SrCaCu2O4 (P4/mmm)

The starting structure is that of SrFeO2 (P4/mmm), with Fe replaced by Cu and half of the Sr replaced by Ca in one ordered arrangement.

Method
Structure relaxed by PBEsol in the program Quantum ESPRESSO. Relaxed separately: the machine-learned potential MACE-MPA-0.

Computing times, on virtual CPUs of a shared server
Method | k-points | One run
PBEsol (Quantum ESPRESSO) | 9×9×6 | 2.3 min on 2 CPUs
MACE-MPA-0 | n/a | under 1 s on 1 CPU
One run is the wall time to compute the 8-atom cell from scratch, at fixed geometry with those k-points, plus any analysis of its bands, orbitals and charges, which differs between methods.

The density of states is a broadened average over interpolated bands, and can be 20% or more from the value at the Fermi level itself. The k-mesh alone can make changes of about 3% in the density of states, so its trend here is hardly resolved.

Structure
Tetragonal, P4/mmm (No. 123), with a = 3.854 Å, c = 6.566 Å
O 4i (0, 1/2, 0.237)
Ca 1c (1/2, 1/2, 0)
Cu 2g (0, 0, 0.231)
Sr 1d (1/2, 1/2, 1/2)

Properties
Method | Formation energy (eV/atom) | Volume per atom (Å³) | Bulk modulus (GPa) | Density of states at E_F (states/eV per atom)
PBEsol | −1.833 | 12.19 | n/a | 0.18
MACE-MPA-0 | −1.883 | 12.84 | 113 | n/a

It has no band gap in PBEsol, and the states at the Fermi level are mainly Cu d and O p.

Stability
At 0 K, MACE-MPA-0 finds no imaginary vibration in a supercell of 64 atoms.